Relaxed structures: BiGa2AlN4

In BiGa2AlN4, a fraction x of the Bi atoms was replaced by Sc. Every composition used one cell of 16 atoms with 2 of these sites, and the atoms and the lattice relaxed.

BiGa2AlN4 (Ama2), relaxed in PBEsol (VASP):
{"group": "Ama2", "cell": {"a": 6.717, "b": 6.709, "c": 9.248}, "sites": [["Al", "4a", 0, 0, 0.5001], ["Bi", "4b", 0.25, 0.2546, 0.7492], ["Ga", "4a", 0, 0, 0.9999], ["Ga", "4b", 0.25, 0.2495, 0.2502], ["N", "4b", 0.25, 0.0397, 0.3988], ["N", "4b", 0.25, 0.4712, 0.3873], ["N", "8c", 0.0349, 0.2555, 0.1072]]}

ScBiGa4Al2N8 (Pm), relaxed in PBEsol (VASP):
{"group": "Pm", "cell": {"a": 5.586, "b": 6.581, "c": 5.712, "beta": 109.02}, "sites": [["Al", "2c", 0.5041, 0.2445, 0.0022], ["Bi", "1b", 0.4791, 0.5, 0.4928], ["Ga", "1a", 0.4973, 0, 0.5015], ["Ga", "1b", 0.0038, 0.5, 0.9974], ["Ga", "2c", 0.9975, 0.2439, 0.4995], ["N", "1a", 0.4015, 0, 0.1382], ["N", "1a", 0.8637, 0, 0.6115], ["N", "1b", 0.37, 0.5, 0.0549], ["N", "1b", 0.9039, 0.5, 0.6332], ["N", "2c", 0.365, 0.214, 0.6547], ["N", "2c", 0.8708, 0.2599, 0.1292], ["Sc", "1a", 0.0058, 0, 0.999]]}

ScBiGa4Al2N8 (Pm), relaxed in r2SCAN (VASP):
{"group": "Pm", "cell": {"a": 5.591, "b": 6.59, "c": 5.735, "beta": 109.14}, "sites": [["Al", "2c", 0.504, 0.245, 0.0019], ["Bi", "1b", 0.4776, 0.5, 0.4922], ["Ga", "1a", 0.4975, 0, 0.5016], ["Ga", "1b", 0.0041, 0.5, 0.9974], ["Ga", "2c", 0.9977, 0.2439, 0.4997], ["N", "1a", 0.403, 0, 0.1378], ["N", "1a", 0.8642, 0, 0.611], ["N", "1b", 0.3707, 0.5, 0.0532], ["N", "1b", 0.9012, 0.5, 0.6329], ["N", "2c", 0.3665, 0.2143, 0.6561], ["N", "2c", 0.8699, 0.2606, 0.1296], ["Sc", "1a", 0.0055, 0, 0.9992]]}

ScGa2AlN4 (Ama2), relaxed in PBEsol (VASP):
{"group": "Ama2", "cell": {"a": 6.441, "b": 6.442, "c": 9.121}, "sites": [["Al", "4a", 0, 0, 0.4997], ["Ga", "4a", 0, 0, 0.0003], ["Ga", "4b", 0.25, 0.2499, 0.25], ["N", "4b", 0.25, 0.012, 0.3848], ["N", "4b", 0.25, 0.49, 0.3793], ["N", "8c", 0.0112, 0.2552, 0.118], ["Sc", "4b", 0.25, 0.2519, 0.7499]]}

ScGa2AlN4 (Ama2), relaxed in r2SCAN (VASP):
{"group": "Ama2", "cell": {"a": 6.454, "b": 6.456, "c": 9.141}, "sites": [["Al", "4a", 0, 0, 0.4998], ["Ga", "4a", 0, 0, 0.0002], ["Ga", "4b", 0.25, 0.2498, 0.25], ["N", "4b", 0.25, 0.0126, 0.3858], ["N", "4b", 0.25, 0.4894, 0.3795], ["N", "8c", 0.0117, 0.256, 0.1174], ["Sc", "4b", 0.25, 0.2518, 0.7499]]}
